Crystal record: CsLaSe2O8 (P-3m1)

CsLaSe2O8 was built from RbScS2O8 (P-3m1) by replacing Rb by Cs, then replacing Sc by La, then replacing S by Se.

We optimised the atoms and lattice with plane-wave r2SCAN in our DFT code, keeping the symmetry. We then ran the hybrid HSE06 (our DFT code) on the result. For comparison we relaxed it with PBEsol (our DFT code) and the machine-learned potential MACE-MPA-0.

Computing times, on virtual CPUs of a shared AMD EPYC server
Method | k-points | One run
r2SCAN (our DFT code) | 5×5×3 | 28 s on 1 CPU
PBEsol (our DFT code) | 5×5×3 | 21 s on 1 CPU
r2SCAN (our DFT code, second run) | 5×5×3 | 16 s on 1 CPU
PBE0 (VASP) | 3×3×2 | not given
HSE06 (our DFT code) | 3×3×2 | 54 s on 1 CPU
HSE06+BSE (VASP) | 4×4×3 | not given
MACE-MPA-0 | n/a | under 1 s on 1 CPU
One run is the wall time to compute the 12-atom cell from scratch, at fixed geometry with those k-points, plus any analysis of its bands, orbitals and charges, which differs between methods. The time of a method with +BSE in its name includes its semilocal bands and screening, but not the run whose gap it borrows.

data_CsLaSe2O8
_symmetry_space_group_name_H-M 'P-3m1'
_symmetry_Int_Tables_number 164
_cell_length_a 5.869
_cell_length_b 5.869
_cell_length_c 8.718
_cell_angle_alpha 90
_cell_angle_beta 90
_cell_angle_gamma 120
loop_
_atom_site_label
_atom_site_fract_x
_atom_site_fract_y
_atom_site_fract_z
O1 0.3333 0.6667 0.0742
O2 0.1818 0.3636 0.3278
Se1 0.3333 0.6667 0.2593
La1 0 0 0.5
Cs1 0 0 0

Band gap (eV): r2SCAN gives 4.98, HSE06 gives 6.20, PBEsol gives 4.16
Formation energy (eV/atom): r2SCAN gives −1.683, PBEsol gives −1.611
Volume per atom (Å³): r2SCAN gives 21.67, PBEsol gives 21.53, MACE-MPA-0 gives 22.63
Mean static permittivity: r2SCAN gives 6.9, PBEsol gives 8.3
Bulk modulus (GPa): PBEsol gives 18, MACE-MPA-0 gives 25
Harmonic-mean electron mass (m_e): r2SCAN gives 0.763, PBEsol gives 0.804
Long-wavelength refractive index: r2SCAN gives 1.57, PBEsol gives 1.63
Shear modulus (GPa): PBEsol gives 8, MACE-MPA-0 gives 10

In r2SCAN the gap is direct; the valence edge is mainly O p.

At 0 K, r2SCAN finds it unstable, with imaginary vibration at the zone centre (down to 45i cm⁻¹).